Relaxed structures: Pd7Cu

In Pd7Cu, every Pd atom was replaced by Li, Co or Ag. Each began in the structure of Pd7Cu, and the atoms and the lattice relaxed within its symmetry.

Pd7Cu (Fm-3m), relaxed in PBEsol (VASP):
{"group": "Fm-3m", "cell": {"a": 7.688}, "sites": [["Cu", "4b", 0, 0, 0.5], ["Pd", "4a", 0, 0, 0], ["Pd", "24d", 0, 0.25, 0.25]]}

Pd7Cu (Fm-3m), relaxed in BEEF-vdW (VASP):
{"group": "Fm-3m", "cell": {"a": 7.898}, "sites": [["Cu", "4b", 0, 0, 0.5], ["Pd", "4a", 0, 0, 0], ["Pd", "24d", 0, 0.25, 0.25]]}

Li7Cu (Fm-3m), relaxed in BEEF-vdW (VASP):
{"group": "Fm-3m", "cell": {"a": 8.185}, "sites": [["Cu", "4b", 0, 0, 0.5], ["Li", "4a", 0, 0, 0], ["Li", "24d", 0, 0.25, 0.25]]}

Li7Cu (Fm-3m), relaxed in r2SCAN (VASP):
{"group": "Fm-3m", "cell": {"a": 8.136}, "sites": [["Cu", "4b", 0, 0, 0.5], ["Li", "4a", 0, 0, 0], ["Li", "24d", 0, 0.25, 0.25]]}

Co7Cu (Fm-3m), spin-polarized, relaxed in PBEsol (VASP):
{"group": "Fm-3m", "cell": {"a": 6.942}, "sites": [["Co", "4a", 0, 0, 0], ["Co", "24d", 0, 0.25, 0.25], ["Cu", "4b", 0, 0, 0.5]]}

Co7Cu (Fm-3m), spin-polarized, relaxed in BEEF-vdW (VASP):
{"group": "Fm-3m", "cell": {"a": 7.1}, "sites": [["Co", "4a", 0, 0, 0], ["Co", "24d", 0, 0.25, 0.25], ["Cu", "4b", 0, 0, 0.5]]}

Ag7Cu (Fm-3m), relaxed in PBEsol (VASP):
{"group": "Fm-3m", "cell": {"a": 8.007}, "sites": [["Ag", "4a", 0, 0, 0], ["Ag", "24d", 0, 0.25, 0.25], ["Cu", "4b", 0, 0, 0.5]]}

Ag7Cu (Fm-3m), relaxed in BEEF-vdW (VASP):
{"group": "Fm-3m", "cell": {"a": 8.302}, "sites": [["Ag", "4a", 0, 0, 0], ["Ag", "24d", 0, 0.25, 0.25], ["Cu", "4b", 0, 0, 0.5]]}

Ag7Cu (Fm-3m), relaxed in N12-SX (VASP):
{"group": "Fm-3m", "cell": {"a": 8.141}, "sites": [["Ag", "4a", 0, 0, 0], ["Ag", "24d", 0, 0.25, 0.25], ["Cu", "4b", 0, 0, 0.5]]}

Ag7Cu (Fm-3m), relaxed in LDA (SIESTA):
{"group": "Fm-3m", "cell": {"a": 7.925}, "sites": [["Ag", "4a", 0, 0, 0], ["Ag", "24d", 0, 0.25, 0.25], ["Cu", "4b", 0, 0, 0.5]]}

Co7Cu (Fm-3m), held on the lattice of Pd7Cu, spin-polarized, relaxed in PBEsol (VASP):
{"group": "Fm-3m", "cell": {"a": 7.688}, "sites": [["Co", "4a", 0, 0, 0], ["Co", "24d", 0, 0.25, 0.25], ["Cu", "4b", 0, 0, 0.5]]}

Co7Cu (Fm-3m), held on the lattice of Pd7Cu, spin-polarized, relaxed in BEEF-vdW (VASP):
{"group": "Fm-3m", "cell": {"a": 7.898}, "sites": [["Co", "4a", 0, 0, 0], ["Co", "24d", 0, 0.25, 0.25], ["Cu", "4b", 0, 0, 0.5]]}

Co7Cu (Fm-3m), held on the lattice of Pd7Cu, spin-polarized, relaxed in r2SCAN (VASP):
{"group": "Fm-3m", "cell": {"a": 7.762}, "sites": [["Co", "4a", 0, 0, 0], ["Co", "24d", 0, 0.25, 0.25], ["Cu", "4b", 0, 0, 0.5]]}
